Relaxed structures: KBaP

In KBaP, a fraction x of the P atoms was replaced by As. Every composition used one cell of 12 atoms with 4 of these sites, and the atoms and the lattice relaxed.

KBaP (F-43m), relaxed in r2SCAN+D3(BJ) (our DFT code):
{"group": "F-43m", "cell": {"a": 7.587}, "sites": [["Ba", "4b", 0, 0, 0.5], ["K", "4a", 0, 0, 0], ["P", "4d", 0.25, 0.25, 0.75]]}

KBaP (F-43m), relaxed in mBEEF (VASP):
{"group": "F-43m", "cell": {"a": 7.646}, "sites": [["Ba", "4b", 0, 0, 0.5], ["K", "4a", 0, 0, 0], ["P", "4d", 0.25, 0.25, 0.75]]}

K4Ba4AsP3 (P-43m), relaxed in r2SCAN (our DFT code):
{"group": "P-43m", "cell": {"a": 7.68}, "sites": [["As", "1b", 0.5, 0.5, 0.5], ["Ba", "4e", 0.2471, 0.2471, 0.2471], ["K", "4e", 0.2494, 0.2494, 0.7506], ["P", "3d", 0, 0, 0.5]]}

K4Ba4AsP3 (P-43m), relaxed in PBEsol (our DFT code):
{"group": "P-43m", "cell": {"a": 7.578}, "sites": [["As", "1b", 0.5, 0.5, 0.5], ["Ba", "4e", 0.2469, 0.2469, 0.2469], ["K", "4e", 0.2493, 0.2493, 0.7507], ["P", "3d", 0, 0, 0.5]]}

K2Ba2AsP (P-4m2), relaxed in PBEsol (our DFT code):
{"group": "P-4m2", "cell": {"a": 5.387, "c": 7.623}, "sites": [["As", "1b", 0.5, 0.5, 0], ["Ba", "2g", 0, 0.5, 0.7435], ["K", "2g", 0, 0.5, 0.2509], ["P", "1d", 0, 0, 0.5]]}

K2Ba2AsP (P-4m2), relaxed in r2SCAN+D3(BJ) (our DFT code):
{"group": "P-4m2", "cell": {"a": 5.421, "c": 7.671}, "sites": [["As", "1b", 0.5, 0.5, 0], ["Ba", "2g", 0, 0.5, 0.7438], ["K", "2g", 0, 0.5, 0.2509], ["P", "1d", 0, 0, 0.5]]}

K2Ba2AsP (P-4m2), relaxed in mBEEF (VASP):
{"group": "P-4m2", "cell": {"a": 5.466, "c": 7.735}, "sites": [["As", "1b", 0.5, 0.5, 0], ["Ba", "2g", 0, 0.5, 0.7437], ["K", "2g", 0, 0.5, 0.2506], ["P", "1d", 0, 0, 0.5]]}

K4Ba4As3P (P-43m), relaxed in PBEsol (our DFT code):
{"group": "P-43m", "cell": {"a": 7.664}, "sites": [["As", "3c", 0, 0.5, 0.5], ["Ba", "4e", 0.2466, 0.2466, 0.7534], ["K", "4e", 0.2498, 0.2498, 0.2498], ["P", "1a", 0, 0, 0]]}

KBaAs (F-43m), relaxed in mBEEF (VASP):
{"group": "F-43m", "cell": {"a": 7.818}, "sites": [["As", "4d", 0.25, 0.25, 0.75], ["Ba", "4b", 0, 0, 0.5], ["K", "4a", 0, 0, 0]]}
